Magnetic moments of Na2CuFeF6 (P21/c)

The starting structure is that of NaCuF3 (P21/c), with the Cu on one of its sites replaced by Fe.

Method
VASP relaxed the atoms and the lattice in PBE+U, with PBE PAW potentials (F, Na_pv, Fe_pv, Cu), a 520 eV cutoff, Gaussian smearing of 0.05 eV, U = 5.3 eV on Fe d and 5×4×3 k-points along the computed cell's own vectors. r2SCAN was run once at that geometry, with no U, from the same starting spins. The spins are collinear and spin–orbit coupling is left out, so no moment has an orbital part. An atom's moment is the part within a sphere round it, so the atoms' moments needn't add up to the cell's. In a test, such moments on V to Ni lay typically 0.2 to 0.4 μB from measured ordered moments. In a test, a search of spin orders like the one below ended with antiparallel spins for three in four known antiferromagnets, and with parallel ones for seven in eight ferromagnets.

Computing times, on virtual CPUs of a shared Intel Xeon server
Method | k-points | Work | Runs | Total CPU time
PBE+U (VASP) | 5×4×3 | 1 cell of 20 atoms, relaxed | 11 | 51 h
r2SCAN (VASP) | 5×4×3 | 1 cell of 20 atoms, fixed geometry | 1 | 3.9 h
A total includes any relaxation, mostly from another method's geometry, and further runs for band edges, spin states, other properties or references, whose cells and meshes can differ.

The PBE+U formation energy is against the pure elements, each relaxed by the same method but with no U on Fe. It includes the fitted corrections of Wang et al. (2021) that the Materials Project uses: −0.462 eV for each F and −2.256 eV for each Fe. In a test on known compounds, such values lay typically 0.05 eV per atom from measured enthalpies, and over 0.18 in one case of ten. It doesn't show whether the crystal is stable against other compounds.

Structure
The crystal is monoclinic (P21/c). Its 20-atom cell in JSON:
{"lattice_angstrom": [[5.5148, 0.0, -0.0386], [0.0, 5.8516, 0.0], [-5.2604, 0.0, 7.8251]], "species": ["F", "F", "F", "F", "F", "F", "F", "F", "F", "F", "F", "F", "Na", "Na", "Na", "Na", "Fe", "Fe", "Cu", "Cu"], "fractional": [[0.6604, 0.315, 0.9555], [0.3396, 0.685, 0.0445], [0.2742, 0.1768, 0.0656], [0.7258, 0.8232, 0.9344], [0.2742, 0.3232, 0.5656], [0.7258, 0.6768, 0.4344], [0.6604, 0.185, 0.4555], [0.3396, 0.815, 0.5445], [0.1304, 0.9597, 0.7389], [0.8696, 0.0403, 0.2611], [0.8696, 0.4597, 0.7611], [0.1304, 0.5403, 0.2389], [0.2737, 0.5649, 0.7589], [0.7263, 0.4351, 0.2411], [0.7263, 0.0649, 0.7411], [0.2737, 0.9351, 0.2589], [0.5, 0.0, 0.0], [0.5, 0.5, 0.5], [0.0, 0.5, 0.0], [0.0, 0.0, 0.5]]}

Spin moments in μB, in the same order of atoms:
PBE+U: −0.04 −0.04 0.02 0.02 0.02 0.02 −0.04 −0.04 −0.04 −0.04 −0.04 −0.04 0.00 0.00 0.00 0.00 3.74 3.74 −0.68 −0.68
r2SCAN: 0.05 0.05 0.07 0.07 0.07 0.07 0.05 0.05 0.04 0.04 0.04 0.04 0.00 0.00 0.00 0.00 3.93 3.93 0.00 0.00

Results
Net spin moment of the 20-atom cell: PBE+U gives 6.00 μB, r2SCAN gives 8.70 μB
Formation energy: PBE+U gives −2.532 eV/atom
Volume: PBE+U gives 12.57 Å³ per atom

In PBE+U the state given has antiparallel spins that don't cancel, and a gap at the computed k-points. Its spins started with sizes of 5 μB on Fe and 1 μB on Cu. The crystal was first relaxed from a start with parallel spins, and two other patterns of signs were then tried at that geometry. The lower lay 4 meV per atom of Cu or Fe below the first state, so it was relaxed in its turn and is the one given. The first had parallel spins, with a net moment of 10.00 μB for this cell. So small a difference leaves the true order open. The relaxation kept the symmetry of the atoms and their starting spins. Any distortions of under 0.02 Å were then averaged out. r2SCAN reached another spin state than PBE+U did.